Relaxed structures: ZrN

In ZrN, a fraction x of the N atoms was replaced by C. Every composition used one cell of 8 atoms with 4 of these sites, and the atoms and the lattice relaxed.

ZrN (Fm-3m), relaxed in PW91 (Quantum ESPRESSO):
{"group": "Fm-3m", "cell": {"a": 4.595}, "sites": [["N", "4a", 0, 0, 0], ["Zr", "4b", 0, 0, 0.5]]}

Zr4CN3 (Pm-3m), relaxed in PW91 (Quantum ESPRESSO):
{"group": "Pm-3m", "cell": {"a": 4.623}, "sites": [["C", "1a", 0, 0, 0], ["N", "3c", 0, 0.5, 0.5], ["Zr", "1b", 0.5, 0.5, 0.5], ["Zr", "3d", 0, 0, 0.5]]}

Zr2CN (P4/mmm), relaxed in PW91 (Quantum ESPRESSO):
{"group": "P4/mmm", "cell": {"a": 3.29, "c": 4.648}, "sites": [["C", "1a", 0, 0, 0], ["N", "1d", 0.5, 0.5, 0.5], ["Zr", "1b", 0, 0, 0.5], ["Zr", "1c", 0.5, 0.5, 0]]}

Zr4C3N (Pm-3m), relaxed in PW91 (Quantum ESPRESSO):
{"group": "Pm-3m", "cell": {"a": 4.68}, "sites": [["C", "3c", 0, 0.5, 0.5], ["N", "1a", 0, 0, 0], ["Zr", "1b", 0.5, 0.5, 0.5], ["Zr", "3d", 0, 0, 0.5]]}
